Relaxed structures: Ga2Te2S

One point defect at a time was put into Ga2Te2S: Ga vacancy (next to 2 S and 2 Te); Ga vacancy (next to 1 S and 3 Te). The perfect cell has 40 atoms. Its lattice was held, and the atoms relaxed.

A neutral Ga vacancy (next to 2 S and 2 Te) in Ga2Te2S (Cc), 40-atom cell, spin-polarized, relaxed in PBE:
39
Lattice="3.9103 7.7293 -6.3487 3.9103 -7.7293 -6.3487 -12.3067 0 -0.1345" pbc="T T T"
Ga -0.028 0.685 -10.282
Te 6.125 -0.194 -10.022
Te -2.269 -0.817 -9.833
Te 4.048 2.819 -9.749
S 1.897 -0.275 -9.556
S -4.502 3.607 -9.64
Te -0.62 2.945 -9.098
Ga -4.282 -4.347 -7.295
Ga 1.838 -0.391 -7.306
Ga -4.291 3.456 -7.298
Ga -2.208 -0.765 -7.181
Ga 4.043 2.985 -7.165
Ga 3.865 -4.663 -7.007
Te -4.376 0.799 -6.737
Te 1.805 4.462 -6.669
S -0.208 -7.399 -6.577
Te -4.21 -6.962 -6.601
S -6.444 -3.608 -6.476
S -6.409 4.215 -6.463
Te 1.782 -3.057 -6.44
S -0.266 0.401 -6.441
Te 3.725 -7.378 -6.16
Te -8.693 0.794 -5.977
Te -2.567 -2.999 -5.893
Te -2.54 4.764 -5.918
Ga -6.273 -3.479 -4.127
Ga -0.117 0.616 -4.107
Ga -4.18 0.734 -4.09
Ga -6.225 4.276 -4.099
Ga 2.144 4.858 -4.047
Ga 1.857 -2.99 -3.758
Te -6.293 -0.853 -3.554
S -2.178 -0.364 -3.429
Te -0.094 3.279 -3.331
S -8.366 3.543 -3.312
Te -10.608 -0.566 -2.814
Te -4.514 2.909 -2.715
Ga -2.303 -0.672 -1.094
Ga -5.968 -0.779 -0.924

A neutral Ga vacancy (next to 1 S and 3 Te) in Ga2Te2S (Cc), 40-atom cell, spin-polarized, relaxed in PBE:
39
Lattice="3.9103 7.7293 -6.3487 3.9103 -7.7293 -6.3487 -12.3067 0 -0.1345" pbc="T T T"
Ga 3.865 0.37 -10.306
Te -0.45 2.35 -10.154
Te -2.143 -0.891 -9.986
Te 3.871 3.062 -9.782
S 1.841 -0.347 -9.575
S -4.396 3.496 -9.629
Te -6.268 -0.726 -9.508
Ga -4.443 -4.115 -7.375
Ga -2.067 -0.762 -7.387
Ga 1.978 -0.433 -7.309
Ga -4.315 3.483 -7.242
Ga 3.89 -4.6 -7.121
Ga 4.006 3.047 -7.148
Te -4.198 0.843 -6.686
Te 1.787 4.58 -6.692
S -6.564 -3.299 -6.577
Te 1.775 -3.052 -6.54
S -0.148 0.386 -6.479
S -6.446 4.233 -6.469
S -0.189 -7.339 -6.356
Te -4.454 -6.611 -6.342
Te -8.572 -6.95 -6.061
Te -8.505 0.772 -6.066
Te -2.661 -2.847 -5.976
Te -2.687 4.875 -5.782
Ga -6.204 -3.509 -4.227
Ga -0.048 0.469 -4.121
Ga -6.355 4.273 -4.063
Ga -4.093 0.76 -4.039
Ga 1.991 4.593 -4.031
Ga 2.079 -3.06 -3.898
Te -6.163 -0.888 -3.393
Te -0.197 3.122 -3.438
S -8.478 3.363 -3.36
S -2.138 -0.356 -3.266
Te -10.579 -0.773 -2.806
Te -4.648 2.873 -2.676
Ga -2.055 -0.485 -0.898
Ga -6.087 -0.673 -0.713
